Relaxed structures: Sr2IrGe

The amount of Ni in Sr2IrGe was varied, by putting it in place of one Ir atom in cells of 28 and 16 atoms. In each cell the atoms and the lattice relaxed.

Sr2IrGe (R3m), relaxed in HSE06:
{"group": "R3m", "cell": {"a": 4.276, "c": 24.97}, "sites": [["Ge", "3a", 0, 0, 0.7505], ["Ir", "3a", 0, 0, 0.4171], ["Sr", "3a", 0, 0, 0.0005], ["Sr", "3a", 0, 0, 0.1672]]}

Ni substituting for Ir in Sr2IrGe (R3m), 14.3% Ni, relaxed in r2SCAN:
{"group": "R3", "cell": {"a": 11.305, "c": 24.895}, "sites": [["Ge", "3a", 0, 0, 0.0361], ["Ge", "9b", 0.0471, 0.2327, 0.7029], ["Ge", "9b", 0.1433, 0.7146, 0.0362], ["Ir", "9b", 0.0486, 0.2393, 0.3696], ["Ir", "9b", 0.1417, 0.714, 0.7027], ["Ni", "3a", 0, 0, 0.7028], ["Sr", "3a", 0, 0, 0.2861], ["Sr", "3a", 0, 0, 0.4531], ["Sr", "9b", 0.0452, 0.2378, 0.1192], ["Sr", "9b", 0.0453, 0.238, 0.9531], ["Sr", "9b", 0.1424, 0.7145, 0.4529], ["Sr", "9b", 0.1426, 0.7146, 0.2861]]}

Ni substituting for Ir in Sr2IrGe (R3m), 14.3% Ni, relaxed in PBEsol:
{"group": "R3", "cell": {"a": 11.252, "c": 24.374}, "sites": [["Ge", "3a", 0, 0, 0.0363], ["Ge", "9b", 0.0471, 0.2318, 0.7029], ["Ge", "9b", 0.1438, 0.715, 0.0362], ["Ir", "9b", 0.0491, 0.24, 0.3695], ["Ir", "9b", 0.1416, 0.7141, 0.7027], ["Ni", "3a", 0, 0, 0.7028], ["Sr", "3a", 0, 0, 0.2861], ["Sr", "3a", 0, 0, 0.4531], ["Sr", "9b", 0.0449, 0.2378, 0.9531], ["Sr", "9b", 0.0453, 0.2382, 0.1193], ["Sr", "9b", 0.1424, 0.7145, 0.4531], ["Sr", "9b", 0.1426, 0.7151, 0.2859]]}

Ni substituting for Ir in Sr2IrGe (R3m), 14.3% Ni, relaxed in HSE06:
{"group": "R3", "cell": {"a": 11.316, "c": 24.942}, "sites": [["Ge", "3a", 0, 0, 0.6783], ["Ge", "9b", 0.048, 0.8094, 0.3447], ["Ge", "9b", 0.1448, 0.4311, 0.6781], ["Ir", "9b", 0.0477, 0.8088, 0.6783], ["Ir", "9b", 0.1438, 0.4288, 0.0113], ["Ni", "3a", 0, 0, 0.0115], ["Sr", "3a", 0, 0, 0.2615], ["Sr", "3a", 0, 0, 0.4278], ["Sr", "9b", 0.0474, 0.8096, 0.0939], ["Sr", "9b", 0.0474, 0.8095, 0.9289], ["Sr", "9b", 0.1415, 0.4286, 0.4276], ["Sr", "9b", 0.1418, 0.4292, 0.2621]]}

Ni substituting for Ir in Sr2IrGe (R3m), 25% Ni, relaxed in r2SCAN (doubtful):
{"group": "R3m", "cell": {"a": 8.527, "c": 24.833}, "sites": [["Ge", "3a", 0, 0, 0.2506], ["Ge", "9b", 0.1705, 0.3411, 0.5838], ["Ir", "9b", 0.0002, 0.5001, 0.9171], ["Ni", "3a", 0, 0, 0.9168], ["Sr", "3a", 0, 0, 0.5012], ["Sr", "3a", 0, 0, 0.6665], ["Sr", "9b", 0.0002, 0.5001, 0.6676], ["Sr", "9b", 0.1669, 0.3338, 0.8334]]}

Ni substituting for Ir in Sr2IrGe (R3m), 25% Ni, relaxed in PBEsol:
{"group": "R3m", "cell": {"a": 8.491, "c": 24.282}, "sites": [["Ge", "3a", 0, 0, 0.2506], ["Ge", "9b", 0.171, 0.342, 0.5838], ["Ir", "9b", 0.1668, 0.3336, 0.2505], ["Ni", "3a", 0, 0, 0.9168], ["Sr", "3a", 0, 0, 0.5014], ["Sr", "3a", 0, 0, 0.6663], ["Sr", "9b", 0.0002, 0.5001, 0.6675], ["Sr", "9b", 0.1669, 0.3338, 0.8335]]}

Ni substituting for Ir in Sr2IrGe (R3m), 25% Ni, relaxed in HSE06:
{"group": "R3m", "cell": {"a": 8.536, "c": 24.867}, "sites": [["Ge", "3a", 0, 0, 0.7507], ["Ge", "9b", 0.169, 0.3379, 0.0838], ["Ir", "9b", 0.001, 0.5005, 0.4172], ["Ni", "3a", 0, 0, 0.4166], ["Sr", "3a", 0, 0, 0.0012], ["Sr", "3a", 0, 0, 0.1665], ["Sr", "9b", 0.0003, 0.5002, 0.0007], ["Sr", "9b", 0.0012, 0.5006, 0.1669]]}
